Monoclinic Hg2Cd2S2TeSe from first principles

Hg2Cd2S2TeSe was built from MgCdSTe (R3m; itself made from CdTe by substitution) by replacing Mg by Hg, then making a 1 + 1 superlattice of Te and Se (0001) planes, then rearranging the Se and Te atoms into a pattern of space group Cm.

How was it computed?
The geometry is from r2SCAN (VASP, 450 eV cutoff) under symmetry constraints. Single-point runs followed with the hybrid HSE06 (VASP).

Computing times, on virtual CPUs of a shared Intel Xeon server
Method | k-points | One run
r2SCAN (VASP) | 3×3×2 | not given
r2SCAN (GPAW) | 3×3×2 | 7.6 min on 8 CPUs
HSE06 (VASP) | 2×2×1 | not given
One run is the wall time to compute the 24-atom cell from scratch, at fixed geometry with those k-points, plus any analysis of its bands, orbitals and charges, which differs between methods.

Spin-orbit coupling is left out of the properties listed below, though the crystal holds Hg and Te. The formation energy's elemental references include the S8 molecule.

Where are the atoms?
The crystal is monoclinic, Cm (No. 8), with a = 7.525 Å, b = 12.991 Å, c = 14.421 Å, β = 99.9°. Its sites are Hg 4b (0.170, 0.3384, 0.4896), 2a (0.145, 0, 0.4848), 2a (0.417, 0, 0.2563), 4b (0.419, 0.3307, 0.2544); S 2a (0.611, 0, 0.8144), 4b (0.102, 0.1668, 0.8133), 4b (0.106, 0.3340, 0.3097), 2a (0.098, 0, 0.3066); Cd 2a (0.685, 0, 0.9943), 4b (0.155, 0.1742, 0.9930), 2a (0.921, 0, 0.7566), 4b (0.421, 0.1654, 0.7657); Se 2a (0.856, 0, 0.5670), 4b (0.354, 0.3321, 0.0632); Te 4b (0.355, 0.1645, 0.5664), 2a (0.355, 0, 0.0596).

What does the calculation predict?
Property | Method and value
Band gap (eV) | r2SCAN gives 0.00, HSE06 gives 0.16
Formation energy (eV/atom) | r2SCAN gives −0.438
Volume per atom (Å³) | r2SCAN gives 28.93

It has no band gap in r2SCAN.

What is known of its stability?
At 0 K, the machine-learned potential PET-OMAD-S finds no imaginary vibration at the zone centre.